Relaxed structures: WSTe

Sheets with different numbers of (0001) layers were taken from layered WSTe, stacked as in the bulk. Indices refer to the conventional cell of the ordered crystal (R3m). Each sheet stands free in vacuum, and its atoms and in-plane lattice relaxed.

A sheet of WSTe (R3m), 1 layer, relaxed in r2SCAN+D3(BJ) (VASP):
3
Lattice="3.3485 0 0 -1.6743 2.8999 0 0 0 16.4045" pbc="T T F"
S 0 1.933 6.514
W 1.674 0.967 7.988
Te 0 1.933 9.884

A sheet of WSTe (R3m), 1 layer, relaxed in optB88-vdW (CP2K):
3
Lattice="3.3931 0 0 -1.6965 2.9385 0 0 0 16.4045" pbc="T T F"
S 0 1.959 6.502
W 1.697 0.979 7.979
Te 0 1.959 9.905

A sheet of WSTe (R3m), 2 layers, relaxed in r2SCAN+D3(BJ) (VASP):
6
Lattice="3.3479 0 0 -1.674 2.8994 0 0 0 22.8418" pbc="T T F"
S 0 1.933 6.376
W 1.674 0.966 7.851
Te 0 1.933 9.745
S 0 0 13.09
W 0 1.933 14.564
Te 0 0 16.458

A sheet of WSTe (R3m), 2 layers, relaxed in optB88-vdW (CP2K):
6
Lattice="3.3993 0 0 -1.6997 2.9439 0 0 0 22.8418" pbc="T T F"
S 0 1.963 6.338
W 1.7 0.981 7.807
Te 0 1.963 9.735
S 0 0 13.114
W 0 1.963 14.584
Te 0 0 16.507
